Relaxed structures: Nb2MoCN2

In Nb2MoCN2, one Mo atom in 4 was replaced by Ru or In. All runs used one cell of 24 atoms, in which the atoms and the lattice relaxed.

Ru substituting for Mo in Nb2MoCN2 (P-6m2), 1 in 4, relaxed in r2SCAN (VASP):
{"group": "Amm2", "cell": {"a": 8.518, "b": 5.901, "c": 10.359}, "sites": [["C", "2a", 0, 0, 0.1659], ["C", "2a", 0, 0, 0.6651], ["C", "4d", 0, 0.2476, 0.9141], ["Mo", "2b", 0.5, 0, 0.3338], ["Mo", "4e", 0.5, 0.2431, 0.5866], ["N", "4c", 0.332, 0, 0.6561], ["N", "4c", 0.3429, 0, 0.1665], ["N", "8f", 0.3398, 0.241, 0.4192], ["Nb", "4c", 0.166, 0, 0.3311], ["Nb", "4c", 0.1715, 0, 0.8299], ["Nb", "8f", 0.1662, 0.2497, 0.581], ["Ru", "2b", 0.5, 0, 0.8736]]}

Ru substituting for Mo in Nb2MoCN2 (P-6m2), 1 in 4, relaxed in PBE (VASP):
{"group": "Amm2", "cell": {"a": 8.534, "b": 5.912, "c": 10.377}, "sites": [["C", "2a", 0, 0, 0.1662], ["C", "2a", 0, 0, 0.6651], ["C", "4d", 0, 0.2475, 0.9141], ["Mo", "2b", 0.5, 0, 0.3339], ["Mo", "4e", 0.5, 0.2436, 0.5868], ["N", "4c", 0.3314, 0, 0.6562], ["N", "4c", 0.3424, 0, 0.1666], ["N", "8f", 0.3392, 0.2416, 0.4192], ["Nb", "4c", 0.1663, 0, 0.3313], ["Nb", "4c", 0.1715, 0, 0.83], ["Nb", "8f", 0.1664, 0.2499, 0.5811], ["Ru", "2b", 0.5, 0, 0.8712]]}

In substituting for Mo in Nb2MoCN2 (P-6m2), 1 in 4, relaxed in r2SCAN (VASP):
{"group": "P-6m2", "cell": {"a": 5.965, "c": 8.587}, "sites": [["C", "1d", "1/3", "2/3", 0.5], ["C", "3k", 0.3343, 0.1672, 0.5], ["In", "1a", 0, 0, 0], ["Mo", "3j", 0.0037, 0.5018, 0], ["N", "2h", "1/3", "2/3", 0.1537], ["N", "6n", 0.3474, 0.1737, 0.1671], ["Nb", "2g", 0, 0, 0.3346], ["Nb", "6n", 0.501, 0.0021, 0.3346]]}

In substituting for Mo in Nb2MoCN2 (P-6m2), 1 in 4, relaxed in PBE (VASP):
{"group": "P-6m2", "cell": {"a": 5.978, "c": 8.606}, "sites": [["C", "1d", "1/3", "2/3", 0.5], ["C", "3k", 0.3343, 0.1672, 0.5], ["In", "1a", 0, 0, 0], ["Mo", "3j", 0.0032, 0.5016, 0], ["N", "2h", "1/3", "2/3", 0.1542], ["N", "6n", 0.3486, 0.1743, 0.1681], ["Nb", "2g", 0, 0, 0.3343], ["Nb", "6n", 0.5011, 0.0021, 0.3345]]}
